Tetragonal SnBeSSe from first principles

SnBeSSe was derived from PbCdSSe (Pmm2; itself made from PbS by substitution) by replacing Cd by Mg, then replacing Mg by Zn, then replacing Pb by Sn, then replacing Zn by Be.

The geometry is from r2SCAN (VASP, 450 eV cutoff) under symmetry constraints. Single-point runs followed with PBEsol+D3 (GPAW). Values from PBEsol (ABINIT) and the machine-learned potential PET-OMAD-S follow a separate relaxation.

Computing times, on virtual CPUs of a shared server
Method | k-points | One run
r2SCAN (VASP) | 9×7×9 | not given
r2SCAN (GPAW) | 9×7×9 | 2.8 min on 2 CPUs
PBEsol (ABINIT) | 9×7×9 | not given
PBEsol+D3 (GPAW) | 9×7×9 | 86 s on 2 CPUs
SCAN (GPAW) | 9×7×9 | 2.7 min on 2 CPUs
PET-OMAD-S | n/a | under 1 s on 1 CPU
One run is the wall time to compute the 4-atom cell from scratch, at fixed geometry with those k-points, plus any analysis of its bands, orbitals and charges, which differs between methods.

A machine-learned potential finds that this structure, once disturbed, distorts and gains at least 422 meV per atom. The density of states is a broadened average over interpolated bands, and can be 20% or more from the value at the Fermi level itself. The formation energy's elemental references include the S8 molecule. The Fermi velocity is from interpolated bands, which at times puts it 10 to 20% too low.

The crystal is tetragonal (P4/mmm). Its primitive cell in extended XYZ format, in Å:
4
Lattice="3.8062 0 0 0 5.604 0 0 0 3.8062" pbc="T T T"
S 0 2.802 0.952
Se 1.903 0 2.855
Be 0 0 0.952
Sn 1.903 2.802 2.855

At 0 K, PET-OMAD-S finds it unstable, with imaginary vibration at the zone centre (down to 310i cm⁻¹).

Formation energy (eV/atom): r2SCAN gives −0.114, PBEsol gives −0.147, PET-OMAD-S gives −0.153
Volume per atom (Å³): r2SCAN gives 20.30, PBEsol gives 19.74, PET-OMAD-S gives 19.59
Bulk modulus (GPa): PET-OMAD-S gives 71
Density of states at E_F (states/eV per atom): r2SCAN gives 0.21, PBEsol gives 0.24, PBEsol+D3 gives 0.24
Mean Fermi velocity (10⁵ m/s): r2SCAN gives 7.7, PBEsol gives 7.0, PBEsol+D3 gives 7.0

It has no band gap in r2SCAN. With 12×9×12 k-points in place of 9×7×9, r2SCAN gives a mean Fermi velocity of 8.4 × 10⁵ m/s.